Relaxed structures: Ge3Sn

The amount of Al in Ge3Sn was varied, by putting it in place of one Ge atom (next to 4 Ge) in cells of 32, 16 and 8 atoms. In each cell the atoms and the lattice relaxed.

Al substituting for Ge (next to 4 Ge) in Ge3Sn (P-4m2), 4.17% Al, relaxed in r2SCAN (VASP):
{"group": "I-42m", "cell": {"a": 11.794, "c": 11.856}, "sites": [["Al", "2a", 0, 0, 0], ["Ge", "2b", 0, 0, 0.5], ["Ge", "4c", 0, 0.5, 0], ["Ge", "8i", 0.124, 0.124, 0.6174], ["Ge", "8i", 0.1257, 0.1257, 0.1144], ["Ge", "8i", 0.2489, 0.2489, 0.5021], ["Ge", "16j", 0.1247, 0.3746, 0.8844], ["Sn", "16j", 0.0022, 0.25, 0.2495]]}

Al substituting for Ge (next to 4 Ge) in Ge3Sn (P-4m2), 4.17% Al, relaxed in PBEsol (VASP):
{"group": "I-42m", "cell": {"a": 11.777, "c": 11.834}, "sites": [["Al", "2a", 0, 0, 0], ["Ge", "2b", 0, 0, 0.5], ["Ge", "4c", 0, 0.5, 0], ["Ge", "8i", 0.1239, 0.1239, 0.6173], ["Ge", "8i", 0.1257, 0.1257, 0.1144], ["Ge", "8i", 0.2489, 0.2489, 0.5021], ["Ge", "16j", 0.1246, 0.3745, 0.8845], ["Sn", "16j", 0.0022, 0.25, 0.2496]]}

Al substituting for Ge (next to 4 Ge) in Ge3Sn (P-4m2), 8.33% Al, relaxed in r2SCAN (VASP):
{"group": "I-4m2", "cell": {"a": 8.353, "c": 11.848}, "sites": [["Al", "2a", 0, 0, 0], ["Ge", "2b", 0, 0, 0.5], ["Ge", "4f", 0, 0.5, 0.5019], ["Ge", "8i", 0, 0.2495, 0.8866], ["Ge", "8i", 0, 0.2503, 0.3827], ["Sn", "8h", 0.2461, 0.2539, 0.75]]}

Al substituting for Ge (next to 4 Ge) in Ge3Sn (P-4m2), 8.33% Al, relaxed in PBEsol (VASP):
{"group": "I-4m2", "cell": {"a": 8.339, "c": 11.825}, "sites": [["Al", "2a", 0, 0, 0], ["Ge", "2b", 0, 0, 0.5], ["Ge", "4f", 0, 0.5, 0.5016], ["Ge", "8i", 0, 0.2496, 0.8868], ["Ge", "8i", 0, 0.2503, 0.3826], ["Sn", "8h", 0.246, 0.254, 0.75]]}

Al substituting for Ge (next to 4 Ge) in Ge3Sn (P-4m2), 16.7% Al, relaxed in r2SCAN (VASP):
{"group": "I-42m", "cell": {"a": 5.921, "c": 11.838}, "sites": [["Al", "2a", 0, 0, 0], ["Ge", "2b", 0, 0, 0.5], ["Ge", "8i", 0.2481, 0.2481, 0.3854], ["Sn", "4d", 0, 0.5, 0.25]]}

Al substituting for Ge (next to 4 Ge) in Ge3Sn (P-4m2), 16.7% Al, relaxed in PBEsol (VASP):
{"group": "I-42m", "cell": {"a": 5.913, "c": 11.804}, "sites": [["Al", "2a", 0, 0, 0], ["Ge", "2b", 0, 0, 0.5], ["Ge", "8i", 0.2479, 0.2479, 0.3854], ["Sn", "4d", 0, 0.5, 0.25]]}

Al substituting for Ge (next to 4 Ge) in Ge3Sn (P-4m2), 16.7% Al, relaxed in WC (GPAW):
{"group": "I-42m", "cell": {"a": 5.922, "c": 11.814}, "sites": [["Al", "2a", 0, 0, 0], ["Ge", "2b", 0, 0, 0.5], ["Ge", "8i", 0.248, 0.248, 0.385], ["Sn", "4d", 0, 0.5, 0.25]]}
